Relaxed structures: H4SnNCl3

In H4SnNCl3, every Sn atom was replaced by Ge or Pb. Each began in the structure of H4SnNCl3, and the atoms and the lattice relaxed within its symmetry.

H4SnNCl3 (R3), relaxed in r2SCAN+rVV10 (VASP):
{"group": "R3", "cell": {"a": 7.287, "c": 11.252}, "sites": [["Cl", "9b", 0.0925, 0.3388, 0.2401], ["H", "3a", 0, 0, 0.0948], ["H", "9b", 0.1394, 0.0117, 0.9732], ["N", "3a", 0, 0, 0.0036], ["Sn", "3a", 0, 0, 0.445]]}

H4SnNCl3 (R3), relaxed in rev-vdW-DF2 (VASP):
{"group": "R3", "cell": {"a": 7.386, "c": 10.779}, "sites": [["Cl", "9b", 0.0018, 0.4314, 0.9183], ["H", "3a", 0, 0, 0.0924], ["H", "9b", 0.1368, 0.0061, 0.9652], ["N", "3a", 0, 0, 0.9964], ["Sn", "3a", 0, 0, 0.4441]]}

H4GeNCl3 (R3), relaxed in r2SCAN+rVV10 (VASP):
{"group": "R3", "cell": {"a": 7.076, "c": 10.646}, "sites": [["Cl", "9b", 0.1304, 0.3436, 0.2508], ["Ge", "3a", 0, 0, 0.4659], ["H", "3a", 0, 0, 0.0888], ["H", "9b", 0.1417, 0.0072, 0.9613], ["N", "3a", 0, 0, 0.9923]]}

H4GeNCl3 (R3), relaxed in rev-vdW-DF2 (VASP):
{"group": "R3", "cell": {"a": 7.149, "c": 10.38}, "sites": [["Cl", "9b", 0.1282, 0.3412, 0.2565], ["Ge", "3a", 0, 0, 0.4654], ["H", "3a", 0, 0, 0.0886], ["H", "9b", 0.1411, 0.0061, 0.957], ["N", "3a", 0, 0, 0.9889]]}

H4PbNCl3 (R3), relaxed in r2SCAN+rVV10 (VASP) (doubtful: two programs disagree under rev-vdW-DF2):
{"group": "R3", "cell": {"a": 7.471, "c": 10.692}, "sites": [["Cl", "9b", 0.0132, 0.4273, 0.9182], ["H", "3a", 0, 0, 0.0945], ["H", "9b", 0.1321, 0.002, 0.9675], ["N", "3a", 0, 0, 0.9986], ["Pb", "3a", 0, 0, 0.4333]]}

H4PbNCl3 (R3), relaxed in rev-vdW-DF2 (VASP) (doubtful: two programs disagree under rev-vdW-DF2):
{"group": "R3", "cell": {"a": 7.51, "c": 10.712}, "sites": [["Cl", "9b", 0.0134, 0.4275, 0.9204], ["H", "3a", 0, 0, 0.0933], ["H", "9b", 0.1324, 0.0013, 0.9654], ["N", "3a", 0, 0, 0.9967], ["Pb", "3a", 0, 0, 0.4359]]}

H4GeNCl3 (R3), held on the lattice of H4SnNCl3, relaxed in r2SCAN+rVV10 (VASP):
{"group": "R3", "cell": {"a": 7.287, "c": 11.252}, "sites": [["Cl", "9b", 0.1156, 0.3551, 0.2398], ["Ge", "3a", 0, 0, 0.4641], ["H", "3a", 0, 0, 0.0909], ["H", "9b", 0.1407, 0.0147, 0.9697], ["N", "3a", 0, 0, 0.9997]]}

H4GeNCl3 (R3), held on the lattice of H4SnNCl3, relaxed in rev-vdW-DF2 (VASP):
{"group": "R3", "cell": {"a": 7.386, "c": 10.775}, "sites": [["Cl", "9b", 0.1176, 0.3528, 0.2487], ["Ge", "3a", 0, 0, 0.466], ["H", "3a", 0, 0, 0.0897], ["H", "9b", 0.1393, 0.0121, 0.9626], ["N", "3a", 0, 0, 0.9937]]}
